Relaxed structures: Ta3Nb3V2N8

Biaxial strain was applied to Ta3Nb3V2N8 in the (0001) plane. Positive strain is tensile. The atoms and the rest of the lattice relaxed, so that the only stress is the imposed one.

Ta3Nb3V2N8 (P3m1), -0.8% biaxial strain in the (0001) plane, relaxed in PBEsol (VASP):
{"group": "P3m1", "cell": {"a": 2.866, "c": 22.501}, "sites": [["N", "1c", "2/3", "1/3", 0.1268], ["N", "1c", "2/3", "1/3", 0.2415], ["N", "1c", "2/3", "1/3", 0.37], ["N", "1c", "2/3", "1/3", 0.4984], ["N", "1c", "2/3", "1/3", 0.6263], ["N", "1c", "2/3", "1/3", 0.7551], ["N", "1c", "2/3", "1/3", 0.8833], ["N", "1c", "2/3", "1/3", 0.9984], ["Nb", "1a", 0, 0, 0.3057], ["Nb", "1a", 0, 0, 0.4339], ["Nb", "1a", 0, 0, 0.6908], ["Ta", "1a", 0, 0, 0.0627], ["Ta", "1a", 0, 0, 0.5623], ["Ta", "1a", 0, 0, 0.8193], ["V", "1a", 0, 0, 0.1844], ["V", "1a", 0, 0, 0.9409]]}

Ta3Nb3V2N8 (P3m1), -1.6% biaxial strain in the (0001) plane, relaxed in PBEsol (VASP):
{"group": "P3m1", "cell": {"a": 2.843, "c": 22.571}, "sites": [["N", "1c", "2/3", "1/3", 0.127], ["N", "1c", "2/3", "1/3", 0.2413], ["N", "1c", "2/3", "1/3", 0.3699], ["N", "1c", "2/3", "1/3", 0.4984], ["N", "1c", "2/3", "1/3", 0.6264], ["N", "1c", "2/3", "1/3", 0.7552], ["N", "1c", "2/3", "1/3", 0.8836], ["N", "1c", "2/3", "1/3", 0.9982], ["Nb", "1a", 0, 0, 0.3056], ["Nb", "1a", 0, 0, 0.4339], ["Nb", "1a", 0, 0, 0.6908], ["Ta", "1a", 0, 0, 0.0627], ["Ta", "1a", 0, 0, 0.5623], ["Ta", "1a", 0, 0, 0.8194], ["V", "1a", 0, 0, 0.1844], ["V", "1a", 0, 0, 0.941]]}

Ta3Nb3V2N8 (P3m1), -2.4% biaxial strain in the (0001) plane, relaxed in PBEsol (VASP):
{"group": "P3m1", "cell": {"a": 2.82, "c": 22.644}, "sites": [["N", "1c", "2/3", "1/3", 0.1271], ["N", "1c", "2/3", "1/3", 0.241], ["N", "1c", "2/3", "1/3", 0.3699], ["N", "1c", "2/3", "1/3", 0.4983], ["N", "1c", "2/3", "1/3", 0.6264], ["N", "1c", "2/3", "1/3", 0.7553], ["N", "1c", "2/3", "1/3", 0.8839], ["N", "1c", "2/3", "1/3", 0.9981], ["Nb", "1a", 0, 0, 0.3055], ["Nb", "1a", 0, 0, 0.4338], ["Nb", "1a", 0, 0, 0.6909], ["Ta", "1a", 0, 0, 0.0626], ["Ta", "1a", 0, 0, 0.5623], ["Ta", "1a", 0, 0, 0.8195], ["V", "1a", 0, 0, 0.1843], ["V", "1a", 0, 0, 0.941]]}

Ta3Nb3V2N8 (P3m1), -2.4% biaxial strain in the (0001) plane, other dimensions held, relaxed in PBEsol (VASP):
{"group": "P3m1", "cell": {"a": 2.82, "c": 22.436}, "sites": [["N", "1c", "2/3", "1/3", 0.1271], ["N", "1c", "2/3", "1/3", 0.2411], ["N", "1c", "2/3", "1/3", 0.3698], ["N", "1c", "2/3", "1/3", 0.4983], ["N", "1c", "2/3", "1/3", 0.6264], ["N", "1c", "2/3", "1/3", 0.7552], ["N", "1c", "2/3", "1/3", 0.8839], ["N", "1c", "2/3", "1/3", 0.9981], ["Nb", "1a", 0, 0, 0.3055], ["Nb", "1a", 0, 0, 0.4338], ["Nb", "1a", 0, 0, 0.6909], ["Ta", "1a", 0, 0, 0.0627], ["Ta", "1a", 0, 0, 0.5623], ["Ta", "1a", 0, 0, 0.8195], ["V", "1a", 0, 0, 0.1843], ["V", "1a", 0, 0, 0.941]]}
